Relaxed structures: W2Ag2CuAl3

One point defect at a time was put into W2Ag2CuAl3: Cu-on-Ag antisite; Cu-on-W antisite (next to 4 Ag and 8 Al). The perfect cell has 32 atoms. Its lattice was held, and the atoms relaxed.

A neutral Cu-on-Ag antisite in W2Ag2CuAl3 (P4mm), 32-atom cell, relaxed in r2SCAN:
32
Lattice="0 7.5996 0 -7.5996 0 0 3.7998 3.7998 8.3925" pbc="T T T"
W -3.776 3.8 0.066
W -0.024 3.8 0.066
W -3.796 7.6 0.075
W -0.004 7.6 0.075
Al -3.795 1.895 2.179
Al -0.005 1.895 2.179
Al -5.7 3.8 2.2
Al -1.9 3.8 2.177
Al -3.795 5.705 2.179
Al -0.005 5.705 2.179
Al -5.7 7.6 2.161
Al -1.9 7.6 2.174
W -1.9 1.894 4.081
W -1.9 5.706 4.081
W -5.7 5.752 4.096
W -5.7 9.447 4.096
Cu -3.81 3.8 4.205
Cu 0.01 3.8 4.205
Cu -3.805 7.6 4.248
Cu 0.005 7.6 4.248
Ag -1.9 3.8 6.231
Ag 1.9 3.8 6.208
Ag -3.842 5.741 6.236
Ag 0.043 5.741 6.236
Cu 1.9 7.6 6.212
Ag -3.842 9.458 6.236
Ag 0.043 9.458 6.236
Ag -1.9 7.6 6.251
Al 1.9 5.709 8.342
Al 1.9 9.49 8.342
Al -1.9 5.706 8.389
Al -1.9 9.493 8.389

A neutral Cu-on-Ag antisite in W2Ag2CuAl3 (P4mm), 32-atom cell, relaxed in PBEsol:
32
Lattice="0 7.5779 0 -7.5779 0 0 3.789 3.789 8.3449" pbc="T T T"
W -3.764 3.789 0.062
W -0.025 3.789 0.062
W -3.783 7.578 0.067
W -0.006 7.578 0.067
Al -5.683 7.578 2.146
Al -3.785 1.89 2.17
Al -0.004 1.89 2.17
Al -5.683 3.789 2.196
Al -1.894 3.789 2.17
Al -3.785 5.688 2.17
Al -0.004 5.688 2.17
Al -1.894 7.578 2.165
W -1.894 1.888 4.081
W -5.683 5.742 4.093
W -1.894 5.69 4.081
W -5.683 9.414 4.093
Cu -3.799 3.789 4.2
Cu 0.01 3.789 4.2
Cu -3.791 7.578 4.241
Cu 0.003 7.578 4.241
Ag -1.894 3.789 6.2
Ag 1.894 3.789 6.171
Ag -3.829 5.722 6.204
Ag 0.04 5.722 6.204
Ag -1.894 7.578 6.221
Cu 1.894 7.578 6.184
Ag -3.829 9.433 6.204
Ag 0.04 9.433 6.204
Al 1.894 5.693 8.249
Al 1.894 9.462 8.249
Al -1.894 5.689 8.293
Al -1.894 9.466 8.293

A neutral Cu-on-W antisite (next to 4 Ag and 8 Al) in W2Ag2CuAl3 (P4mm), 32-atom cell, relaxed in r2SCAN:
{"group": "I4mm", "cell": {"a": 7.6, "c": 16.785}, "sites": [["Ag", "8d", 0, 0.2478, 0.8743], ["Ag", "8d", 0, 0.2518, 0.3693], ["Al", "8c", 0.2465, 0.2465, 0.9992], ["Al", "8d", 0, 0.2476, 0.6274], ["Al", "8d", 0, 0.2587, 0.1304], ["Cu", "2a", 0, 0, 0.023], ["Cu", "2a", 0, 0, 0.247], ["Cu", "2a", 0, 0, 0.7525], ["Cu", "4b", 0, 0.5, 0.2498], ["W", "2a", 0, 0, 0.5032], ["W", "4b", 0, 0.5, 0.0036], ["W", "8c", 0.2486, 0.2486, 0.7413]]}

A neutral Cu-on-W antisite (next to 4 Ag and 8 Al) in W2Ag2CuAl3 (P4mm), 32-atom cell, relaxed in PBEsol:
{"group": "I4mm", "cell": {"a": 7.578, "c": 16.69}, "sites": [["Ag", "8d", 0, 0.2481, 0.8743], ["Ag", "8d", 0, 0.2516, 0.3696], ["Al", "8c", 0.2462, 0.2462, 0.9968], ["Al", "8d", 0, 0.2477, 0.6276], ["Al", "8d", 0, 0.2585, 0.1305], ["Cu", "2a", 0, 0, 0.0221], ["Cu", "2a", 0, 0, 0.2483], ["Cu", "2a", 0, 0, 0.7538], ["Cu", "4b", 0, 0.5, 0.251], ["W", "2a", 0, 0, 0.5027], ["W", "4b", 0, 0.5, 0.003], ["W", "8c", 0.2486, 0.2486, 0.7425]]}
